Relaxed structures: K2FeCoSe4

Biaxial strain was applied to K2FeCoSe4 in the (001) plane. Positive strain is tensile. Indices refer to the conventional cell of the ordered crystal (C2). The atoms and the rest of the lattice relaxed, so that the only stress is the imposed one.

K2FeCoSe4 (C2), -2.4% biaxial strain in the (001) plane, spin-polarized, relaxed in PBE (VASP):
{"group": "C2", "cell": {"a": 7.118, "b": 11.483, "c": 5.591, "beta": 112.52}, "sites": [["Co", "2a", 0, 0.9986, 0], ["Fe", "2b", 0, 0.002, 0.5], ["K", "2a", 0, 0.3623, 0], ["K", "2b", 0, 0.6374, 0.5], ["Se", "4c", 0.1997, 0.8858, 0.3493], ["Se", "4c", 0.201, 0.1141, 0.8513]]}

K2FeCoSe4 (C2), -1.2% biaxial strain in the (001) plane, spin-polarized, relaxed in PBE (VASP):
{"group": "C2", "cell": {"a": 7.205, "b": 11.624, "c": 5.565, "beta": 112.51}, "sites": [["Co", "2a", 0, 0.9988, 0], ["Fe", "2b", 0, 0.0017, 0.5], ["K", "2a", 0, 0.3624, 0], ["K", "2b", 0, 0.6375, 0.5], ["Se", "4c", 0.198, 0.8867, 0.3496], ["Se", "4c", 0.199, 0.1131, 0.8514]]}

K2FeCoSe4 (C2), +1.2% biaxial strain in the (001) plane, spin-polarized, relaxed in PBE (VASP):
{"group": "C2", "cell": {"a": 7.38, "b": 11.906, "c": 5.523, "beta": 112.63}, "sites": [["Co", "2a", 0, 0.9991, 0], ["Fe", "2b", 0, 0.0011, 0.5], ["K", "2a", 0, 0.3621, 0], ["K", "2b", 0, 0.6381, 0.5], ["Se", "4c", 0.1946, 0.8886, 0.3505], ["Se", "4c", 0.1953, 0.1112, 0.8521]]}

K2FeCoSe4 (C2), +2.4% biaxial strain in the (001) plane, spin-polarized, relaxed in PBE (VASP):
{"group": "C2", "cell": {"a": 7.467, "b": 12.047, "c": 5.507, "beta": 112.78}, "sites": [["Co", "2a", 0, 0.9993, 0], ["Fe", "2b", 0, 0.0009, 0.5], ["K", "2a", 0, 0.3619, 0], ["K", "2b", 0, 0.6384, 0.5], ["Se", "4c", 0.193, 0.8896, 0.3513], ["Se", "4c", 0.1936, 0.1101, 0.8528]]}

K2FeCoSe4 (C2), +2.4% biaxial strain in the (001) plane, other dimensions held, spin-polarized, relaxed in PBE (VASP):
{"group": "C2", "cell": {"a": 7.468, "b": 12.047, "c": 5.562, "beta": 113.05}, "sites": [["Co", "2a", 0, 0.9992, 0], ["Fe", "2b", 0, 0.001, 0.5], ["K", "2a", 0, 0.362, 0], ["K", "2b", 0, 0.6381, 0.5], ["Se", "4c", 0.1928, 0.89, 0.3514], ["Se", "4c", 0.1935, 0.1098, 0.8531]]}
